Relaxed structures: Ga2Al3AsSb4

Films of Ga2Al3AsSb4 with (100) faces were cut to different thicknesses. Each has the bulk's composition, and bare surfaces. Indices refer to the conventional cell of the ordered crystal (Imm2). On the tetragonal axes of the simpler crystal in which Al and Ga aren't told apart, (100) is of the type {100}. The in-plane lattice was held at the bulk's, and all atoms relaxed.

The (100) surface of Ga2Al3AsSb4 (Imm2), 4.3 Å film, relaxed in PBE (VASP):
20
Lattice="4.3448 0 0 0 30.5682 0 0 0 15.1689" pbc="T T F"
Sb 0 13.943 5.875
Sb 0 26.476 6.115
Sb 0 8.063 6.284
Sb 0 20.022 6.364
As 0 1.503 6.517
Al 2.172 14.979 7.041
Ga 2.172 2.532 7.351
Ga 2.172 9.112 7.425
Al 2.172 21.148 7.412
Al 2.172 27.421 7.369
Ga 0 24.396 7.744
Al 0 5.864 7.757
Al 0 12.136 7.799
Ga 0 17.816 7.818
Al 0 30.263 8.128
As 2.172 16.787 8.652
Sb 2.172 4.738 8.805
Sb 2.172 23.347 8.885
Sb 2.172 11.192 9.054
Sb 2.172 29.228 9.294

The (100) surface of Ga2Al3AsSb4 (Imm2), 6.5 Å film, relaxed in PBE (VASP):
30
Lattice="4.3448 0 0 0 30.5682 0 0 0 17.3379" pbc="T T F"
Sb 0 7.638 6.212
Sb 0 13.904 6.205
Sb 0 19.659 6.196
Sb 0 25.907 6.199
As 0 1.488 6.413
Ga 2.172 8.996 6.94
Al 2.172 21.02 6.93
Al 2.172 27.269 6.929
Ga 2.172 2.69 6.972
Al 2.172 15.213 7.012
Al 0 0.392 8.669
Sb 2.172 4.796 8.669
Al 0 6.43 8.669
Sb 2.172 11.058 8.669
Al 0 12.698 8.669
As 2.172 17.049 8.669
Ga 0 18.485 8.669
Sb 2.172 23.074 8.669
Ga 0 24.722 8.669
Sb 2.172 29.323 8.669
Al 2.172 15.213 10.326
Ga 2.172 2.69 10.366
Ga 2.172 8.996 10.398
Al 2.172 21.02 10.408
Al 2.172 27.269 10.409
As 0 1.488 10.925
Sb 0 7.638 11.126
Sb 0 13.904 11.133
Sb 0 19.659 11.142
Sb 0 25.907 11.138

The (100) surface of Ga2Al3AsSb4 (Imm2), 8.7 Å film, relaxed in PBE (VASP):
40
Lattice="4.3448 0 0 0 30.5682 0 0 0 19.5068" pbc="T T F"
Sb 0 7.771 5.965
As 0 1.411 6.14
Sb 0 25.749 6.189
Sb 0 14.099 6.356
Sb 0 19.569 6.49
Ga 2.172 2.573 6.761
Ga 2.172 9.008 6.891
Al 2.172 27.091 6.962
Al 2.172 20.897 7.293
Al 2.172 15.244 7.405
Al 0 6.304 8.243
Al 0 0.249 8.335
Sb 2.172 4.706 8.367
Al 0 12.566 8.582
Ga 0 24.587 8.639
Sb 2.172 29.227 8.557
Sb 2.172 10.963 8.701
Ga 0 18.385 8.927
Sb 2.172 23.004 8.927
As 2.172 16.995 9.125
As 0 1.711 10.382
Ga 2.172 3.101 10.58
Sb 0 7.72 10.58
Sb 0 26.247 10.805
Ga 2.172 9.303 10.868
Sb 0 13.943 10.95
Al 2.172 27.85 10.925
Sb 0 19.99 11.14
Al 2.172 15.533 11.172
Al 2.172 21.588 11.264
Al 0 30.528 12.102
Al 0 5.613 12.214
Al 0 11.807 12.544
Ga 0 24.292 12.615
Ga 0 17.857 12.746
Sb 2.172 4.285 13.016
Sb 2.172 29.383 13.151
Sb 2.172 10.465 13.318
As 2.172 16.695 13.367
Sb 2.172 23.055 13.542
